Relaxed structures: GeBi2Se2Te2

Films of GeBi2Se2Te2 with (10-11) faces were cut to different thicknesses. Each has the bulk's composition, and bare surfaces. Indices refer to the conventional cell of the ordered crystal (R-3m). The in-plane lattice was held at the bulk's, and all atoms relaxed.

The (10-11) surface of GeBi2Se2Te2 (R-3m), 3.6 Å film, relaxed in PBEsol:
7
Lattice="4.1362 0 0 -2.0681 13.1071 0 0 0 15.9931" pbc="T T F"
Bi 2.068 5.919 6.833
Se 0 1.13 7.062
Te 0 3.727 7.445
Ge 0 12.78 7.997
Te 2.068 8.726 8.548
Se 2.068 11.323 8.931
Bi 0 6.534 9.16

The (10-11) surface of GeBi2Se2Te2 (R-3m), 7.1 Å film, relaxed in PBEsol:
14
Lattice="4.1362 0 0 -2.0681 13.1071 0 0 0 19.561" pbc="T T F"
Te 2.068 8.971 5.89
Se 0 0.943 7.265
Bi 0 7.525 7.277
Ge 0 13.05 8.382
Bi 2.068 5.008 8.693
Se 2.068 11.092 8.932
Te 0 3.039 9.75
Te 0 9.087 9.811
Se 2.068 1.034 10.629
Bi 2.068 7.118 10.868
Ge 2.068 12.183 11.179
Bi 0 4.601 12.284
Se 0 11.183 12.296
Te 2.068 3.155 13.671

The (10-11) surface of GeBi2Se2Te2 (R-3m), 10.7 Å film, relaxed in PBEsol:
21
Lattice="4.1362 0 0 -2.0681 13.1071 0 0 0 23.129" pbc="T T F"
Te 2.068 9.027 5.882
Bi 0 7.57 7.245
Se 0 1.48 7.592
Bi 2.068 4.778 8.277
Ge 0 12.858 8.395
Se 2.068 11.111 9.157
Te 0 3.021 9.606
Te 0 9.041 9.83
Se 2.068 0.913 10.609
Bi 2.068 6.85 10.556
Ge 2.068 12.453 11.564
Se 0 10.886 12.52
Bi 0 4.95 12.573
Te 2.068 2.758 13.299
Te 2.068 8.778 13.523
Se 0 0.688 13.971
Ge 0 12.048 14.734
Bi 0 7.021 14.852
Se 2.068 10.319 15.537
Bi 2.068 4.229 15.884
Te 0 2.772 17.247
